Magnetic moments of SmNi4C4 (P42/n)

The starting structure is that of LaCo4B4 (P42/n), with La replaced by Sm, Co replaced by Ni, and B replaced by C.

VASP relaxed the atoms and the lattice in PBE, with PBE PAW potentials (C, Ni_pv, Sm_3), a 520 eV cutoff, Gaussian smearing of 0.1 eV and 4×4×7 k-points along the computed cell's own vectors. The spins are collinear and spin–orbit coupling is left out, so no moment has an orbital part. An atom's moment is the part within a sphere round it, so the atoms' moments needn't add up to the cell's.

Computing times, on virtual CPUs of a shared Intel Xeon server
Method | k-points | Work | Runs | Total CPU time
PBE (VASP) | 4×4×7 | 1 cell of 18 atoms, relaxed | 6 | 85 min
A total includes any relaxation, mostly from another method's geometry, and further runs for band edges, spin states, other properties or references, whose cells and meshes can differ.

The 4f electrons of Sm are frozen in the core, as in Sm³⁺, so no computed moment includes theirs. By Hund's rules the free ion has 0.71 μB, from spin and orbit together, and a crystal's field can lower that. The PBE formation energy is against the pure elements, each relaxed by the same method, and has no fitted corrections. In a test on known compounds, such values lay typically 0.05 eV per atom from measured enthalpies, and over 0.18 in one case of ten.

The crystal is tetragonal (P42/n). Its 18-atom cell in JSON:
{"lattice_angstrom": [[7.0663, 0.0, 0.0], [0.0, 7.0663, 0.0], [0.0, 0.0, 3.7617]], "species": ["C", "C", "C", "C", "C", "C", "C", "C", "Ni", "Ni", "Ni", "Ni", "Ni", "Ni", "Ni", "Ni", "Sm", "Sm"], "fractional": [[0.7823, 0.6793, 0.1389], [0.2177, 0.3207, 0.1389], [0.8207, 0.2823, 0.6389], [0.1793, 0.7177, 0.6389], [0.7177, 0.8207, 0.3611], [0.2823, 0.1793, 0.3611], [0.6793, 0.2177, 0.8611], [0.3207, 0.7823, 0.8611], [0.4061, 0.1601, 0.8242], [0.5939, 0.8399, 0.8242], [0.3399, 0.9061, 0.3242], [0.6601, 0.0939, 0.3242], [0.0939, 0.3399, 0.6758], [0.9061, 0.6601, 0.6758], [0.1601, 0.5939, 0.1758], [0.8399, 0.4061, 0.1758], [0.0, 0.0, 0.0], [0.5, 0.5, 0.5]]}

Spin moments in μB, without the 4f electrons of Sm, in the same order of atoms:
PBE: 0.00 0.00 0.00 0.00 0.00 0.00 0.00 0.00 0.00 0.00 0.00 0.00 0.00 0.00 0.00 0.00 0.00 0.00

Net spin moment of the 18-atom cell, without the 4f electrons of Sm: PBE gives 0.00 μB
Formation energy: PBE gives 0.117 eV/atom
Volume: PBE gives 10.43 Å³ per atom

In PBE the state given has no atom with a moment of 0.1 μB or more, and no gap or one of under 0.1 eV. Its spins started with sizes of 1.5 μB on Ni. The crystal was first relaxed from a start with parallel spins, and two other patterns of signs were then tried at that geometry. Both ended with much the same moments as the first. An order that wasn't tried may lie lower. The relaxation kept the symmetry of the atoms and their starting spins. Any distortions of under 0.02 Å were then averaged out.

As the formation energy is positive, the crystal is unstable against its elements in this method.